Relaxed structures: Cu2Cd5

One point defect at a time was put into Cu2Cd5: Cu vacancy (12-fold site); H interstitial. The perfect cell has 28 atoms. Its lattice was held, and the atoms relaxed.

Cu2Cd5 (P63/mmc), relaxed in PBE (Quantum ESPRESSO):
{"group": "P6_3/mmc", "cell": {"a": 8.349, "c": 8.795}, "sites": [["Cd", "2a", 0, 0, 0], ["Cd", "6h", 0.0724, 0.5362, 0.25], ["Cd", "12k", 0.2034, 0.4069, 0.5414], ["Cu", "2d", "1/3", "2/3", 0.75], ["Cu", "6h", 0.1113, 0.2226, 0.25]]}

A neutral Cu vacancy (12-fold site) in Cu2Cd5 (P63/mmc), 28-atom cell, relaxed in PBE (Quantum ESPRESSO):
{"group": "Amm2", "cell": {"a": 8.795, "b": 8.349, "c": 14.461}, "sites": [["Cd", "2a", 0, 0, 0.464], ["Cd", "2b", 0.5, 0, 0.537], ["Cd", "4c", 0.206, 0, 0.7953], ["Cd", "4c", 0.2691, 0, 0.993], ["Cd", "4c", 0.2931, 0, 0.2012], ["Cd", "4d", 0, 0.194, 0.2638], ["Cd", "4e", 0.5, 0.1835, 0.7432], ["Cd", "8f", 0.2102, 0.1968, 0.5997], ["Cd", "8f", 0.2842, 0.1906, 0.396], ["Cu", "2a", 0, 0, 0.1044], ["Cu", "2a", 0, 0, 0.6625], ["Cu", "2b", 0.5, 0, 0.3337], ["Cu", "4d", 0, 0.1604, 0.9443], ["Cu", "4e", 0.5, 0.1637, 0.0725]]}

A neutral H interstitial in Cu2Cd5 (P63/mmc), 28-atom cell, relaxed in PBE (Quantum ESPRESSO):
29
Lattice="8.3488 0 0 -4.1744 7.2303 0 0 0 8.7953" pbc="T T T"
Cd 0.02 0.012 0.032
Cd 2.699 1.558 0.271
Cd 5.869 1.481 0.485
Cd 4.217 4.342 0.485
H 1.454 0.839 2.27
Cu -0.03 1.623 2.262
Cu 4.187 2.417 2.262
Cd -1.566 3.916 2.263
Cd 1.649 3.87 2.261
Cu -2.783 6.393 2.262
Cu 2.773 6.421 2.261
Cd 0.001 6.723 2.261
Cd 5.868 1.481 4.039
Cd 4.216 4.341 4.039
Cd 2.699 1.559 4.253
Cd 0.018 0.01 4.492
Cd 0.044 2.942 4.847
Cd -1.604 5.797 4.847
Cd 1.63 5.761 4.809
Cd 4.278 0.508 6.659
Cu 1.447 0.835 6.659
Cu 6.999 0.861 6.66
Cd 5.82 3.36 6.66
Cd 2.579 3.45 6.659
Cu 0.012 4.827 6.66
Cu 4.245 5.63 6.66
Cd 0.045 2.944 8.474
Cd -1.603 5.797 8.474
Cd 1.634 5.763 8.506
